Tetragonal Nb3Ir4Zn from first principles

The starting structure is a calculated one from the Alexandria database (agm005991043).

Method
r2SCAN: meta-GGA DFT (our DFT code), gave the structure
HSE06: hybrid DFT (our DFT code), at the r2SCAN geometry
PBEsol: plane-wave DFT (our DFT code), relaxed for itself
PET-OMat-S: machine-learned potential, relaxed for itself

Computing times, on virtual CPUs of a shared AMD EPYC server
Method | k-points | One run
r2SCAN (our DFT code) | 14×14×3 | 58 s on 1 CPU
r2SCAN (VASP) | 14×14×3 | not given
PBEsol (our DFT code) | 14×14×3 | 39 s on 1 CPU
r2SCAN+D3(BJ)-ATM (our DFT code) | 14×14×3 | 46 s on 1 CPU
HSE06 (our DFT code) | 13×13×3 | 37 s on 8 CPUs
HSE12 (our DFT code) | 13×13×3 | 38 s on 8 CPUs
PET-OMat-S | n/a | under 1 s on 1 CPU
One run is the wall time to compute the 8-atom cell from scratch, at fixed geometry with those k-points, plus any analysis of its bands, orbitals and charges, which differs between methods.

HSE06 tends to make a metal's bands too wide and its moments too large, so a GGA is often nearer to measurement. The density of states is a broadened average over interpolated bands, and can be 20% or more from the value at the Fermi level itself.

Structure
The crystal is tetragonal (P4/mmm). Its primitive cell in extended XYZ format, in Å:
8
Lattice="2.8899 0 0 0 2.8899 0 0 0 14.6767" pbc="T T T"
Zn 0 0 7.338
Nb 0 0 0
Nb 0 0 3.843
Nb 0 0 10.833
Ir 1.445 1.445 1.904
Ir 1.445 1.445 12.773
Ir 1.445 1.445 5.665
Ir 1.445 1.445 9.012

Stability
At 0 K, PBEsol finds no imaginary vibration at the zone centre.

Properties
Property | r2SCAN | HSE06 | PBEsol | PET-OMat-S
Formation energy (eV/atom) | −0.521 | n/a | −0.461 | −0.454
Volume per atom (Å³) | 15.32 | n/a | 15.07 | 15.71
Bulk modulus (GPa) | n/a | n/a | 263 | 226
Density of states at E_F (states/eV per atom) | 0.76 | 0.65 | 0.79 | n/a
Shear modulus (GPa) | n/a | n/a | 105 | 84
Debye temperature from elasticity (K) | n/a | n/a | 354 | 319
Highest phonon at Γ (cm⁻¹) | n/a | n/a | 236 | 224

It has no band gap in r2SCAN, and the states at the Fermi level are mainly Nb d and Ir d. It has none in HSE06 or HSE12 either.